Relaxed structures: Na2ScInCl6

The Na and In atoms of Na2ScInCl6 were arranged in different patterns on the sites that they share. All patterns used one cell of 20 atoms with 6 of these sites, and the atoms and the lattice relaxed.

Na2ScInCl6 (R3), R3 order with 100% unlike pairs, relaxed in PBEsol (VASP):
{"group": "R3", "cell": {"a": 6.956, "c": 18.993}, "sites": [["Cl", "9b", 0.0062, 0.3033, 0.7468], ["Cl", "9b", 0.0327, 0.7369, 0.5944], ["In", "3a", 0, 0, 0.1952], ["Na", "3a", 0, 0, 0.0001], ["Na", "3a", 0, 0, 0.4819], ["Sc", "3a", 0, 0, 0.6771]]}

Na2ScInCl6 (R3), R3 order with 50% unlike pairs, relaxed in PBEsol (VASP):
{"group": "R3", "cell": {"a": 7.028, "c": 35.78}, "sites": [["Cl", "9b", 0.0028, 0.5617, 0.7868], ["Cl", "9b", 0.0193, 0.6344, 0.2893], ["Cl", "9b", 0.0566, 0.3808, 0.3688], ["Cl", "9b", 0.113, 0.3506, 0.8662], ["In", "3a", 0, 0, 0.5182], ["In", "3a", 0, 0, 0.7739], ["Na", "3a", 0, 0, 0.0088], ["Na", "3a", 0, 0, 0.2587], ["Na", "3a", 0, 0, 0.4006], ["Na", "3a", 0, 0, 0.9107], ["Sc", "3a", 0, 0, 0.1575], ["Sc", "3a", 0, 0, 0.6601]]}

Na2ScInCl6 (R3), R3 order with 38% unlike pairs, relaxed in PBEsol (VASP):
{"group": "R3", "cell": {"a": 7.086, "c": 36.457}, "sites": [["Cl", "9b", 0.0358, 0.4198, 0.4626], ["Cl", "9b", 0.0483, 0.6796, 0.5422], ["Cl", "9b", 0.0531, 0.6995, 0.045], ["Cl", "9b", 0.0652, 0.3834, 0.966], ["In", "3a", 0, 0, 0.4875], ["In", "3a", 0, 0, 0.5948], ["Na", "3a", 0, 0, 0.0932], ["Na", "3a", 0, 0, 0.2396], ["Na", "3a", 0, 0, 0.7386], ["Na", "3a", 0, 0, 0.9963], ["Sc", "3a", 0, 0, 0.342], ["Sc", "3a", 0, 0, 0.8386]]}

Na2ScInCl6 (R3), R3 order with 25% unlike pairs, relaxed in PBEsol (VASP):
{"group": "R3", "cell": {"a": 7.142, "c": 17.39}, "sites": [["Cl", "9b", 0.0216, 0.3978, 0.4278], ["Cl", "9b", 0.0971, 0.7321, 0.264], ["In", "3a", 0, 0, 0.9608], ["Na", "3a", 0, 0, 0.1831], ["Na", "3a", 0, 0, 0.4739], ["Sc", "3a", 0, 0, 0.6851]]}
